Relaxed structures: C

Sheets with different numbers of (0001) layers were taken from layered C, stacked as in the bulk. Each sheet stands free in vacuum, and its atoms and in-plane lattice relaxed.

A sheet of C (R-3m), 2 layers, relaxed in rev-vdW-DF2 (VASP):
4
Lattice="2.4653 0 0 -1.2326 2.135 0 0 0 16.5306" pbc="T T F"
C 0 0 6.483
C 0 1.423 6.483
C 0 0 10.048
C 0 1.423 10.048
